Relaxed structures: GeScSbTe4

Biaxial strain was applied to GeScSbTe4 in the (0001) plane. Positive strain is tensile. The atoms and the rest of the lattice relaxed, so that the only stress is the imposed one.

GeScSbTe4 (R3m), -1.6% biaxial strain in the (0001) plane, relaxed in rev-vdW-DF2 (VASP):
{"group": "R3m", "cell": {"a": 4.119, "c": 42.108}, "sites": [["Ge", "3a", 0, 0, 0.4292], ["Sb", "3a", 0, 0, 0.5728], ["Sc", "3a", 0, 0, 0.0015], ["Te", "3a", 0, 0, 0.1318], ["Te", "3a", 0, 0, 0.2929], ["Te", "3a", 0, 0, 0.7071], ["Te", "3a", 0, 0, 0.8646]]}

GeScSbTe4 (R3m), -0.8% biaxial strain in the (0001) plane, relaxed in rev-vdW-DF2 (VASP):
{"group": "R3m", "cell": {"a": 4.153, "c": 41.784}, "sites": [["Ge", "3a", 0, 0, 0.5706], ["Sb", "3a", 0, 0, 0.4274], ["Sc", "3a", 0, 0, 0.9984], ["Te", "3a", 0, 0, 0.1356], ["Te", "3a", 0, 0, 0.2929], ["Te", "3a", 0, 0, 0.7071], ["Te", "3a", 0, 0, 0.8681]]}

GeScSbTe4 (R3m), +0.8% biaxial strain in the (0001) plane, relaxed in rev-vdW-DF2 (VASP):
{"group": "R3m", "cell": {"a": 4.22, "c": 41.14}, "sites": [["Ge", "3a", 0, 0, 0.4298], ["Sb", "3a", 0, 0, 0.5722], ["Sc", "3a", 0, 0, 0.0017], ["Te", "3a", 0, 0, 0.1321], ["Te", "3a", 0, 0, 0.2931], ["Te", "3a", 0, 0, 0.7071], ["Te", "3a", 0, 0, 0.8641]]}

GeScSbTe4 (R3m), +1.6% biaxial strain in the (0001) plane, relaxed in rev-vdW-DF2 (VASP):
{"group": "R3m", "cell": {"a": 4.253, "c": 40.818}, "sites": [["Ge", "3a", 0, 0, 0.4299], ["Sb", "3a", 0, 0, 0.572], ["Sc", "3a", 0, 0, 0.0017], ["Te", "3a", 0, 0, 0.1322], ["Te", "3a", 0, 0, 0.2931], ["Te", "3a", 0, 0, 0.7071], ["Te", "3a", 0, 0, 0.864]]}

GeScSbTe4 (R3m), +1.6% biaxial strain in the (0001) plane, other dimensions held, relaxed in rev-vdW-DF2 (VASP):
{"group": "R3m", "cell": {"a": 4.253, "c": 41.461}, "sites": [["Ge", "3a", 0, 0, 0.4299], ["Sb", "3a", 0, 0, 0.5726], ["Sc", "3a", 0, 0, 0.0014], ["Te", "3a", 0, 0, 0.1318], ["Te", "3a", 0, 0, 0.293], ["Te", "3a", 0, 0, 0.7062], ["Te", "3a", 0, 0, 0.8651]]}
